Crystal record: Sc2Co3Ga10 (P4/mbm)

The starting structure is that of Tm2Os3Ga10 (P4/mbm), with Os replaced by Co, and Tm replaced by Sc.

VASP relaxed the atoms and the lattice in PBE, with PBE PAW potentials (Sc_sv, Co, Ga_d), a 520 eV cutoff, Gaussian smearing of 0.1 eV and 3×3×4 k-points along the computed cell's own vectors. The spins are collinear and spin–orbit coupling is left out, so no moment has an orbital part. An atom's moment is the part within a sphere round it, so the atoms' moments needn't add up to the cell's.

Computing times, on virtual CPUs of a shared Intel Xeon server
Method | k-points | Work | Runs | Total CPU time
PBE (VASP) | 3×3×4 | 1 cell of 30 atoms, relaxed | 4 | 7.1 h
A total includes any relaxation, mostly from another method's geometry, and further runs for band edges, spin states, other properties or references, whose cells and meshes can differ.

The PBE formation energy is against the pure elements, each relaxed by the same method, and has no fitted corrections. In a test on known compounds, such values lay typically 0.05 eV per atom from measured enthalpies, and over 0.18 in one case of ten. It doesn't show whether the crystal is stable against other compounds.

Property | Method and value
Net spin moment of the 30-atom cell | PBE gives 0.00 μB
Formation energy | PBE gives −0.377 eV/atom
Volume | PBE gives 15.41 Å³ per atom

In PBE the state given has no atom with a moment of 0.1 μB or more, and no gap or one of under 0.1 eV. Its spins started with sizes of 2.5 μB on Co. The crystal was first relaxed from a start with parallel spins, and two other patterns of signs were then tried at that geometry. Both ended with much the same moments as the first. An order that wasn't tried may lie lower. The relaxation kept the symmetry of the atoms and their starting spins. Any distortions of under 0.02 Å were then averaged out.

The crystal is tetragonal (P4/mbm). Its 30-atom cell in JSON:
{"lattice_angstrom": [[8.6269, 0.0, 0.0], [0.0, 8.6269, 0.0], [0.0, 0.0, 6.212]], "species": ["Sc", "Sc", "Sc", "Sc", "Co", "Co", "Co", "Co", "Co", "Co", "Ga", "Ga", "Ga", "Ga", "Ga", "Ga", "Ga", "Ga", "Ga", "Ga", "Ga", "Ga", "Ga", "Ga", "Ga", "Ga", "Ga", "Ga", "Ga", "Ga"], "fractional": [[0.1751, 0.3249, 0.0], [0.6751, 0.1751, 0.0], [0.8249, 0.6751, 0.0], [0.3249, 0.8249, 0.0], [0.1766, 0.3234, 0.5], [0.3234, 0.8234, 0.5], [0.8234, 0.6766, 0.5], [0.0, 0.0, 0.0], [0.6766, 0.1766, 0.5], [0.5, 0.5, 0.0], [0.5, 0.0, 0.2867], [0.5, 0.0, 0.7133], [0.2942, 0.5668, 0.7148], [0.0, 0.5, 0.2867], [0.0, 0.5, 0.7133], [0.0668, 0.7942, 0.7148], [0.2058, 0.0668, 0.2852], [0.0668, 0.7942, 0.2852], [0.7058, 0.4332, 0.7148], [0.2058, 0.0668, 0.7148], [0.9332, 0.2058, 0.7148], [0.7058, 0.4332, 0.2852], [0.5668, 0.7058, 0.2852], [0.9332, 0.2058, 0.2852], [0.5668, 0.7058, 0.7148], [0.7942, 0.9332, 0.2852], [0.4332, 0.2942, 0.7148], [0.7942, 0.9332, 0.7148], [0.4332, 0.2942, 0.2852], [0.2942, 0.5668, 0.2852]]}

Spin moments in μB, in the same order of atoms:
PBE: 0.00 0.00 0.00 0.00 0.00 0.00 0.00 0.00 0.00 0.00 0.00 0.00 0.00 0.00 0.00 0.00 0.00 0.00 0.00 0.00 0.00 0.00 0.00 0.00 0.00 0.00 0.00 0.00 0.00 0.00